Computed properties of Sc2Rh3In2 (R-3m)

The starting structure is a calculated one from the Alexandria database (agm005558926).

The geometry is from r2SCAN (500 eV cutoff) under symmetry constraints. Values from the hybrid HSE06 and PBEsol follow a separate relaxation.

Computing times, on virtual CPUs of a shared AMD EPYC server
Method | k-points | One run
r2SCAN | 9×9×9 | 77 s on 1 CPU
PBEsol | 9×9×9 | 52 s on 1 CPU
r2SCAN+SOC | 9×9×9 | 88 s on 2 CPUs
HSE06 | 7×7×7 | 53 s on 6 CPUs
HSE12s | 7×7×7 | 67 s on 6 CPUs
PBEsol+DMFT (w2dynamics) | 10×10×10 | not given
One run is the wall time to compute the 7-atom cell from scratch, at fixed geometry with those k-points, plus any analysis of its bands, orbitals and charges, which differs between methods. DMFT's k-points and times are for primitive cells, which can have fewer atoms, and one run covers its bands and all the iterations of its loop.

The resistivity is only the part that phonons cause in a perfect, ordered crystal, by the Boltzmann equation with harmonic phonons and no thermal expansion. In tests, half of 74 compounds measured 1.1 to 2 times r2SCAN's value, or 1.2 to 2.1 times PBEsol's, in part from their defects. A quarter measured more, carbides often several times as much, and a few about a third less than was computed. The mean over directions is the inverse of the mean conductivity, and is near a polycrystal's value. HSE06 tends to make a metal's bands too wide and its moments too large, so a GGA is often nearer to measurement. The density of states is a broadened average over interpolated bands, and can be 20% or more from the value at the Fermi level itself.

Property | r2SCAN | HSE06 | PBEsol
Formation energy (eV/atom) | −0.827 | −0.955 | −0.736
Volume per atom (Å³) | 18.25 | 18.21 | 17.88
Resistivity from phonons at 300 K (mean over directions), in μΩ cm | 13.9 | n/a | 13.4
Bulk modulus (GPa) | n/a | n/a | 129
Density of states at E_F (states/eV per atom) | 0.48 | 0.39 | 0.50

It has no band gap in r2SCAN. It has none in HSE06 or HSE12s either. Dynamical mean-field theory (PBEsol+DMFT in w2dynamics; U = 4.5 eV and J = 0.67 eV on Rh d) describes the paramagnet at 600 K. Such results depend on U and J. The paramagnet is a Fermi liquid. It has a mass enhancement of 1.0 and no large unscreened d moment.

At 0 K, r2SCAN finds no imaginary vibration in a supercell of 448 atoms.

{"space_group": "R-3m (No. 166, hexagonal axes)", "abc_angstrom": [4.513, 4.513, 21.723], "angles": [90, 90, 120], "sites": [["Sc", "6c", 0, 0, 0.3803], ["Rh", "3a", 0, 0, 0], ["Rh", "6c", 0, 0, 0.255], ["In", "6c", 0, 0, 0.1283]]}